Relaxed structures: Nb2CoAlS2

A uniaxial stress strained Nb2CoAlS2 along [100]. Positive strain is tensile. Indices refer to the conventional cell of the ordered crystal (Pm). The atoms and the rest of the lattice relaxed, so that the only stress is the imposed one.

Nb2CoAlS2 (Pm), -0.5% uniaxial strain along [100], relaxed in PBE (Quantum ESPRESSO):
{"group": "Pm", "cell": {"a": 5.002, "b": 3.353, "c": 5.918, "beta": 112.34}, "sites": [["Al", "1b", 0.5208, 0.5, 0.7039], ["Co", "1a", 0.1572, 0, 0.5834], ["Nb", "1a", 0.6613, 0, 0.1073], ["Nb", "1b", 0.1015, 0.5, 0.9097], ["S", "1a", 0.224, 0, 0.2362], ["S", "1b", 0.8198, 0.5, 0.4596]]}

Nb2CoAlS2 (Pm), -1% uniaxial strain along [100], relaxed in PBE (Quantum ESPRESSO):
{"group": "Pm", "cell": {"a": 4.977, "b": 3.36, "c": 5.914, "beta": 112.22}, "sites": [["Al", "1b", 0.5205, 0.5, 0.7035], ["Co", "1a", 0.1565, 0, 0.5836], ["Nb", "1a", 0.6616, 0, 0.1069], ["Nb", "1b", 0.1018, 0.5, 0.91], ["S", "1a", 0.2243, 0, 0.2363], ["S", "1b", 0.8199, 0.5, 0.4598]]}

Nb2CoAlS2 (Pm), -1.5% uniaxial strain along [100], relaxed in PBE (Quantum ESPRESSO):
{"group": "Pm", "cell": {"a": 4.951, "b": 3.368, "c": 5.911, "beta": 112.11}, "sites": [["Al", "1b", 0.5201, 0.5, 0.7032], ["Co", "1a", 0.1559, 0, 0.5838], ["Nb", "1a", 0.6618, 0, 0.1065], ["Nb", "1b", 0.1022, 0.5, 0.9103], ["S", "1a", 0.2245, 0, 0.2364], ["S", "1b", 0.8201, 0.5, 0.4599]]}

Nb2CoAlS2 (Pm), -1.5% uniaxial strain along [100], other dimensions held, relaxed in PBE (Quantum ESPRESSO):
{"group": "Pm", "cell": {"a": 4.951, "b": 3.346, "c": 5.909, "beta": 112.15}, "sites": [["Al", "1b", 0.5204, 0.5, 0.703], ["Co", "1a", 0.1558, 0, 0.5832], ["Nb", "1a", 0.662, 0, 0.1068], ["Nb", "1b", 0.1018, 0.5, 0.9103], ["S", "1a", 0.2251, 0, 0.237], ["S", "1b", 0.8195, 0.5, 0.4597]]}
